Ta2CSi (R-3m)

The starting structure is that of TaC (Fm-3m), with 1/2 of the C replaced by Si in one ordered arrangement.

How was it computed?
GPAW relaxed the cell in PBEsol, with GPAW's PBE PAW data sets, plane waves to 550 eV, Gaussian smearing of 0.1 eV. A copy was also relaxed with the machine-learned potential PET-MAD-S 1.6.

Computing times, on virtual CPUs of a shared server
Method | k-points | One run
PBEsol (GPAW) | 14×14×14 | 2.9 min on 6 CPUs
SCAN (VASP) | 14×14×14 | not given
PET-MAD-S 1.6 | n/a | under 1 s on 1 CPU
One run is the wall time to compute the 4-atom cell from scratch, at fixed geometry with those k-points, plus any analysis of its bands, orbitals and charges, which differs between methods.

A machine-learned potential finds that this structure, once disturbed, distorts and gains at least 25 meV per atom. The density of states is a broadened average over interpolated bands, and can be 20% or more from the value at the Fermi level itself. The formation energy's elemental references include diamond-cubic C. The Fermi velocity is from interpolated bands, which at times puts it 10 to 20% too low.

Where are the atoms?
The crystal is trigonal (R-3m). Its primitive cell in extended XYZ format, in Å:
4
Lattice="1.5555 2.6941 0 -1.5555 2.6941 0 0 -1.7961 6.6024" pbc="T T T"
C 0 1.796 3.301
Si 0 0 0
Ta 0 0 4.501
Ta 0 3.592 2.101

What does the calculation predict?
Formation energy (eV/atom): PBEsol gives −0.437, PET-MAD-S 1.6 gives −0.510
Volume per atom (Å³): PBEsol gives 13.83, PET-MAD-S 1.6 gives 13.73
Bulk modulus (GPa): PET-MAD-S 1.6 gives 207
Density of states at E_F (states/eV per atom): PBEsol gives 0.64
Mean Fermi velocity (10⁵ m/s): PBEsol gives 5.3

It has no band gap in PBEsol, and the states at the Fermi level are mainly Ta d.

What is known of its stability?
At 0 K, PET-MAD-S 1.6 finds it unstable, with imaginary vibration in a supercell of 16 atoms (down to 110i cm⁻¹).